TaMo3N4 (Imm2)

TaMo3N4 was built from TaMo3P4 (Imm2; itself made from MoP by substitution) by replacing P by N.

How was it computed?
We optimised the atoms and lattice with plane-wave r2SCAN in VASP, keeping the symmetry. For comparison we relaxed it with PBEsol (VASP) and the machine-learned potential MACE-MPA-0.

Computing times, on virtual CPUs of a shared AMD EPYC server
Method | k-points | One run
r2SCAN (VASP) | 13×13×13 | not given
r2SCAN (GPAW) | 13×13×13 | 38 min on 8 CPUs
PBEsol (VASP) | 13×13×13 | not given
r2SCAN+SOC (VASP) | 13×13×13 | not given
MACE-MPA-0 | n/a | under 1 s on 1 CPU
One run is the wall time to compute the 8-atom cell from scratch, at fixed geometry with those k-points, plus any analysis of its bands, orbitals and charges, which differs between methods.

The density of states is a broadened average over interpolated bands, and can be 20% or more from the value at the Fermi level itself.

Where are the atoms?
The crystal is orthorhombic (Imm2). Its primitive cell in extended XYZ format, in Å:
8
Lattice="-2.8898 0 0 0 0 -4.9973 1.4449 -5.7068 -2.4986" pbc="T T T"
N 0 -4.286 -6.675
N -1.445 -4.28 -4.154
N 0 -1.427 -1.655
N -1.445 -1.421 -4.176
Mo 0 -2.866 -4.994
Mo -1.445 -2.841 -2.495
Mo -1.445 0 -2.498
Ta 0 0 -0.005

What does the calculation predict?
Property | r2SCAN | PBEsol | MACE-MPA-0
Formation energy (eV/atom) | −0.663 | −0.738 | −0.540
Volume per atom (Å³) | 10.30 | 10.11 | 10.21
Bulk modulus (GPa) | n/a | n/a | 405
Density of states at E_F (states/eV per atom) | 0.47 | 0.46 | n/a

It has no band gap in r2SCAN, and the states at the Fermi level are mainly Mo d. Local-orbital PBEsol in the program SIESTA disagrees on the formation energy, giving −0.938 eV/atom.

What is known of its stability?
At 0 K, MACE-MPA-0 finds no imaginary vibration in a supercell of 32 atoms.